Relaxed structures: Ga2Al3N5

In Ga2Al3N5, one Al atom in 15 (site 1 of 2) was replaced by Sn or Pb. All runs used one cell of 50 atoms, in which the atoms and the lattice relaxed.

Ga2Al3N5 (I-4m2), relaxed in r2SCAN+rVV10:
{"group": "I-4m2", "cell": {"a": 3.124, "c": 22.036}, "sites": [["Al", "2a", 0, 0, 0], ["Al", "4e", 0, 0, 0.4024], ["Ga", "4e", 0, 0, 0.1981], ["N", "2d", 0, 0.5, 0.75], ["N", "4f", 0, 0.5, 0.1458], ["N", "4f", 0, 0.5, 0.5489]]}

Ga2Al3N5 (I-4m2), relaxed in HISS:
{"group": "I-4m2", "cell": {"a": 3.11, "c": 21.931}, "sites": [["Al", "2d", 0, 0.5, 0.75], ["Al", "4f", 0, 0.5, 0.1523], ["Ga", "4f", 0, 0.5, 0.5518], ["N", "2b", 0, 0, 0.5], ["N", "4e", 0, 0, 0.1039], ["N", "4e", 0, 0, 0.2989]]}

Sn substituting for Al (site 1 of 2) in Ga2Al3N5 (I-4m2), 1 in 15, relaxed in r2SCAN:
{"group": "I-4", "cell": {"a": 7.048, "c": 22.209}, "sites": [["Al", "4e", 0, 0, 0.4015], ["Al", "8g", 0.0919, 0.7022, 0.4997], ["Al", "8g", 0.1017, 0.6953, 0.0998], ["Al", "8g", 0.1028, 0.6956, 0.9001], ["Ga", "4e", 0, 0, 0.1982], ["Ga", "8g", 0.1006, 0.7009, 0.699], ["Ga", "8g", 0.101, 0.7003, 0.301], ["N", "2c", 0, 0.5, 0.25], ["N", "4f", 0, 0.5, 0.0492], ["N", "4f", 0, 0.5, 0.6478], ["N", "8g", 0.0976, 0.1988, 0.353], ["N", "8g", 0.0994, 0.2, 0.1459], ["N", "8g", 0.0999, 0.1996, 0.7502], ["N", "8g", 0.1036, 0.1979, 0.5493], ["N", "8g", 0.1091, 0.2197, 0.9464], ["Sn", "2a", 0, 0, 0]]}

Sn substituting for Al (site 1 of 2) in Ga2Al3N5 (I-4m2), 1 in 15, relaxed in PBEsol:
{"group": "I-4", "cell": {"a": 7.039, "c": 22.243}, "sites": [["Al", "4e", 0, 0, 0.4015], ["Al", "8g", 0.0925, 0.7024, 0.4995], ["Al", "8g", 0.1009, 0.695, 0.0999], ["Al", "8g", 0.1034, 0.6959, 0.9], ["Ga", "4e", 0, 0, 0.1984], ["Ga", "8g", 0.1006, 0.7008, 0.699], ["Ga", "8g", 0.1007, 0.7004, 0.3011], ["N", "2c", 0, 0.5, 0.25], ["N", "4f", 0, 0.5, 0.0492], ["N", "4f", 0, 0.5, 0.6477], ["N", "8g", 0.0981, 0.1988, 0.3529], ["N", "8g", 0.0995, 0.2001, 0.1463], ["N", "8g", 0.0998, 0.1997, 0.7502], ["N", "8g", 0.1026, 0.1985, 0.5494], ["N", "8g", 0.1075, 0.2161, 0.947], ["Sn", "2a", 0, 0, 0]]}

Sn substituting for Al (site 1 of 2) in Ga2Al3N5 (I-4m2), 1 in 15, relaxed in r2SCAN+rVV10:
{"group": "I-4", "cell": {"a": 7.037, "c": 22.171}, "sites": [["Al", "4e", 0, 0, 0.4015], ["Al", "8g", 0.0919, 0.7022, 0.4997], ["Al", "8g", 0.1016, 0.6952, 0.0998], ["Al", "8g", 0.1028, 0.6957, 0.9001], ["Ga", "4e", 0, 0, 0.1983], ["Ga", "8g", 0.1006, 0.7009, 0.6991], ["Ga", "8g", 0.101, 0.7003, 0.301], ["N", "2c", 0, 0.5, 0.25], ["N", "4f", 0, 0.5, 0.0493], ["N", "4f", 0, 0.5, 0.6479], ["N", "8g", 0.0976, 0.1988, 0.353], ["N", "8g", 0.0994, 0.2, 0.146], ["N", "8g", 0.0999, 0.1996, 0.7502], ["N", "8g", 0.1036, 0.1979, 0.5493], ["N", "8g", 0.1091, 0.2196, 0.9464], ["Sn", "2a", 0, 0, 0]]}

Pb substituting for Al (site 1 of 2) in Ga2Al3N5 (I-4m2), 1 in 15, spin-polarized, relaxed in r2SCAN:
{"group": "I-4", "cell": {"a": 7.054, "c": 22.294}, "sites": [["Al", "4e", 0, 0, 0.4012], ["Al", "8g", 0.0885, 0.7024, 0.5003], ["Al", "8g", 0.102, 0.6939, 0.8992], ["Al", "8g", 0.1042, 0.694, 0.1004], ["Ga", "4e", 0, 0, 0.198], ["Ga", "8g", 0.1007, 0.7018, 0.6994], ["Ga", "8g", 0.102, 0.7001, 0.3008], ["N", "2c", 0, 0.5, 0.25], ["N", "4f", 0, 0.5, 0.0494], ["N", "4f", 0, 0.5, 0.6497], ["N", "8g", 0.0953, 0.198, 0.3519], ["N", "8g", 0.0988, 0.2001, 0.146], ["N", "8g", 0.1003, 0.1991, 0.7505], ["N", "8g", 0.1072, 0.1962, 0.5496], ["N", "8g", 0.1165, 0.2354, 0.9424], ["Pb", "2a", 0, 0, 0]]}

Pb substituting for Al (site 1 of 2) in Ga2Al3N5 (I-4m2), 1 in 15, spin-polarized, relaxed in PBEsol:
{"group": "I-4", "cell": {"a": 7.06, "c": 22.306}, "sites": [["Al", "4e", 0, 0, 0.4011], ["Al", "8g", 0.0885, 0.7023, 0.5003], ["Al", "8g", 0.1023, 0.6939, 0.8992], ["Al", "8g", 0.1039, 0.694, 0.1005], ["Ga", "4e", 0, 0, 0.1981], ["Ga", "8g", 0.1008, 0.7018, 0.6995], ["Ga", "8g", 0.102, 0.7002, 0.3008], ["N", "2c", 0, 0.5, 0.25], ["N", "4f", 0, 0.5, 0.0495], ["N", "4f", 0, 0.5, 0.6498], ["N", "8g", 0.0955, 0.198, 0.3518], ["N", "8g", 0.0989, 0.2001, 0.1462], ["N", "8g", 0.1002, 0.1991, 0.7505], ["N", "8g", 0.1071, 0.1962, 0.5497], ["N", "8g", 0.1162, 0.2348, 0.9425], ["Pb", "2a", 0, 0, 0]]}

Pb substituting for Al (site 1 of 2) in Ga2Al3N5 (I-4m2), 1 in 15, spin-polarized, relaxed in r2SCAN+rVV10:
{"group": "I-4", "cell": {"a": 7.042, "c": 22.258}, "sites": [["Al", "4e", 0, 0, 0.4011], ["Al", "8g", 0.0884, 0.7024, 0.5003], ["Al", "8g", 0.1021, 0.6938, 0.8992], ["Al", "8g", 0.1041, 0.694, 0.1005], ["Ga", "4e", 0, 0, 0.198], ["Ga", "8g", 0.1007, 0.7018, 0.6995], ["Ga", "8g", 0.1021, 0.7001, 0.3008], ["N", "2c", 0, 0.5, 0.25], ["N", "4f", 0, 0.5, 0.0494], ["N", "4f", 0, 0.5, 0.6498], ["N", "8g", 0.0953, 0.198, 0.3519], ["N", "8g", 0.0988, 0.2001, 0.1461], ["N", "8g", 0.1003, 0.199, 0.7505], ["N", "8g", 0.1072, 0.1962, 0.5496], ["N", "8g", 0.1165, 0.2355, 0.9424], ["Pb", "2a", 0, 0, 0]]}

Pb substituting for Al (site 1 of 2) in Ga2Al3N5 (I-4m2), 1 in 15, spin-polarized, relaxed in HISS:
{"group": "I-4", "cell": {"a": 7.009, "c": 22.153}, "sites": [["Al", "4e", 0, 0, 0.4011], ["Al", "8g", 0.0887, 0.7023, 0.5004], ["Al", "8g", 0.1018, 0.6939, 0.8992], ["Al", "8g", 0.1043, 0.6942, 0.1005], ["Ga", "4e", 0, 0, 0.1981], ["Ga", "8g", 0.1006, 0.7018, 0.6995], ["Ga", "8g", 0.1019, 0.7001, 0.3008], ["N", "2c", 0, 0.5, 0.25], ["N", "4f", 0, 0.5, 0.0494], ["N", "4f", 0, 0.5, 0.6499], ["N", "8g", 0.0955, 0.1981, 0.3516], ["N", "8g", 0.0989, 0.2002, 0.1464], ["N", "8g", 0.1003, 0.1991, 0.7505], ["N", "8g", 0.1071, 0.1962, 0.5496], ["N", "8g", 0.1158, 0.234, 0.9427], ["Pb", "2a", 0, 0, 0]]}
